Computed properties of MnCr2Co5 (Cmmm)

This crystal was derived from Cr3Co5 (Cmmm) by replacing 33.3% of the Cr by Mo in an ordered pattern, then replacing Mo by Mn.

We optimised the atoms and lattice with plane-wave r2SCAN in our DFT code, keeping the symmetry. We then ran PBEsol+SOC (VASP) on the result. For comparison we relaxed it with PBEsol (our DFT code) and the machine-learned potential SevenNet-0.

Computing times, on virtual CPUs of a shared AMD EPYC server
Method | k-points | One run
r2SCAN (our DFT code) | 7×7×10 | 46 s on 1 CPU
PBEsol (our DFT code) | 7×7×10 | 30 s on 1 CPU
PBEsol+SOC (VASP) | 7×7×10 | not given
r2SCAN+rVV10 (our DFT code) | 7×7×10 | 37 s on 1 CPU
SevenNet-0 | n/a | under 1 s on 1 CPU
One run is the wall time to compute the 8-atom cell from scratch, at fixed geometry with those k-points, plus any analysis of its bands, orbitals and charges, which differs between methods.

The properties listed below are for a state with no moment on Co, Cr or Mn. The formation energy's elemental references include antiferromagnetic fcc Mn. The density of states is a broadened average over interpolated bands, and can be 20% or more from the value at the Fermi level itself.

Orthorhombic, Cmmm (No. 65), with a = 6.844 Å, b = 6.999 Å, c = 3.427 Å
Mn 2a (0, 0, 0)
Cr 4h (0.245, 0, 1/2)
Co 2b (0, 1/2, 0), 4e (1/4, 1/4, 0), 4j (0, 0.252, 1/2)

Property | Method and value
Formation energy (eV/atom) | r2SCAN gives 0.326, PBEsol gives −0.005, SevenNet-0 gives −0.008
Volume per atom (Å³) | r2SCAN gives 10.26, PBEsol gives 10.18, SevenNet-0 gives 10.79
Bulk modulus (GPa) | r2SCAN gives 294, PBEsol gives 296, SevenNet-0 gives 173
Density of states at E_F (states/eV per atom) | r2SCAN gives 0.97, PBEsol gives 1.14, PBEsol+SOC gives 1.16
Shear modulus (GPa) | r2SCAN gives 176, PBEsol gives 177, SevenNet-0 gives 60
Debye temperature from elasticity (K) | r2SCAN gives 666, PBEsol gives 668, SevenNet-0 gives 397
Highest phonon at Γ (cm⁻¹) | PBEsol gives 317, SevenNet-0 gives 251

It has no band gap in r2SCAN, and the states at the Fermi level are mainly Co d and Cr d.

At 0 K, PBEsol finds no imaginary vibration at the zone centre. In r2SCAN it is unstable against its elements.